Relaxed structures: K2NaNb3O9

One point defect at a time was put into K2NaNb3O9: O vacancy (site 3 of 3); Cu interstitial. The perfect cell has 30 atoms. Its lattice was held, and the atoms relaxed.

A neutral O vacancy (site 3 of 3) in K2NaNb3O9 (P3m1), 30-atom cell, spin-polarized, relaxed in PBE (VASP):
29
Lattice="-5.6994 0 0 -2.8497 -4.9358 0 0 0 14.0439" pbc="T T T"
Nb -2.883 -1.665 0.977
K -5.738 -3.313 2.129
O -2.918 -3.36 2.175
O -4.369 -0.848 2.175
O -1.494 -0.862 2.271
Nb -0.081 -0.047 3.258
O -7.136 -4.12 4.476
K -2.891 -1.669 4.479
O -4.243 -4.064 4.687
O -5.641 -1.643 4.687
Nb -5.872 -3.39 5.551
Na -8.546 -4.934 6.879
O -1.425 -2.468 6.875
O -2.85 0 6.875
Nb -2.676 -1.545 8.198
O -2.908 -3.294 9.062
O -4.307 -0.872 9.062
K -5.657 -3.266 9.271
O -1.413 -0.816 9.275
Nb -8.467 -4.889 10.492
O -7.054 -4.073 11.477
O -4.179 -4.088 11.575
O -5.63 -1.576 11.575
K -2.811 -1.623 11.621
Nb -5.666 -3.271 12.773
O -4.274 -2.468 13.897
O -1.425 -2.468 13.896
O -2.85 0 13.896
Na 0 0 13.899

A neutral Cu interstitial in K2NaNb3O9 (P3m1), 30-atom cell, relaxed in PBE (VASP):
31
Lattice="-5.6994 0 0 -2.8497 -4.9358 0 0 0 14.0439" pbc="T T T"
Nb -2.814 -1.558 0.902
O -2.874 -3.278 2.037
K -5.735 -3.214 2.106
O -4.38 -0.793 2.085
O -1.512 -0.783 2.112
Nb -2.822 -4.808 3.194
O -4.413 -3.892 4.331
K -3.098 -1.683 4.298
O -7.235 -4.106 4.425
O -5.879 -1.557 4.544
Nb -5.712 -3.169 5.703
Cu -1.248 -0.392 5.68
O -4.399 -2.382 6.826
O -2.796 -0.019 6.814
O -1.552 -2.661 6.851
Na -7.995 -4.782 7.36
Nb -2.784 -1.651 8.122
O -1.36 -0.851 9.127
K -5.631 -3.273 9.214
O -2.852 -3.286 9.177
O -4.193 -0.8 9.197
Nb -8.521 -4.913 10.461
O -7.143 -4.087 11.529
O -4.264 -4.123 11.528
O -5.682 -1.619 11.51
K -2.833 -1.614 11.53
Nb -5.672 -3.234 12.711
O -5.756 -4.884 13.84
O -4.282 -2.444 13.808
O -1.428 -2.384 13.82
Na -8.489 -4.851 13.871
